Tetragonal Y3ZrIr2Rh2 from first principles

Y3ZrIr2Rh2 was derived from Y3ZrRh4 (P4/mmm) by making a 4 + 4 superlattice of Rh and Ir (001) planes.

How was it computed?
Structure relaxed by r2SCAN in the program VASP. Also run on that structure: all-electron LDA (FLEUR). Relaxed separately: PBEsol (Quantum ESPRESSO) and the machine-learned potential PET-OMAD-S.

Computing times, on virtual CPUs of a shared Intel Xeon server
Method | k-points | One run
r2SCAN (VASP) | 9×9×1 | not given
r2SCAN (GPAW) | 9×9×1 | 7 min on 8 CPUs
PBEsol (Quantum ESPRESSO) | 9×9×1 | not given
LDA (FLEUR) | 9×9×1 | not given
MS0 (VASP) | 9×9×1 | not given
PET-OMAD-S | n/a | under 1 s on 1 CPU
One run is the wall time to compute the 16-atom cell from scratch, at fixed geometry with those k-points, plus any analysis of its bands, orbitals and charges, which differs between methods.

The density of states is a broadened average over interpolated bands, and can be 20% or more from the value at the Fermi level itself. A review of the runs doubts the density of states, as the k-mesh, or the interpolation on it, may be too coarse.

Where are the atoms?
The crystal is tetragonal (P4/mmm). Its primitive cell in POSCAR format:
Y3ZrIr2Rh2
1.0
3.3273 0 0
0 3.3273 0
0 0 28.1153
Y Zr Ir Rh
6 2 4 4
Direct
0 0 0.9993
0 0 0.5007
0 0 0.1251
0 0 0.6263
0 0 0.3749
0 0 0.8737
0 0 0.25
0 0 0.75
0.5 0.5 0.0627
0.5 0.5 0.4373
0.5 0.5 0.1947
0.5 0.5 0.3053
0.5 0.5 0.5653
0.5 0.5 0.9347
0.5 0.5 0.6956
0.5 0.5 0.8044

What does the calculation predict?
Property | r2SCAN | PBEsol | PET-OMAD-S | LDA
Formation energy (eV/atom) | −0.920 | −0.799 | −0.802 | n/a
Volume per atom (Å³) | 19.45 | 18.90 | 18.86 | n/a
Bulk modulus (GPa) | n/a | n/a | 132 | n/a
Density of states within 0.4 eV of E_F (states/eV per atom) | 0.43 | 0.48 | n/a | 0.50

It has no band gap in r2SCAN.

What is known of its stability?
At 0 K, PET-OMAD-S finds no imaginary vibration in a supercell of 64 atoms.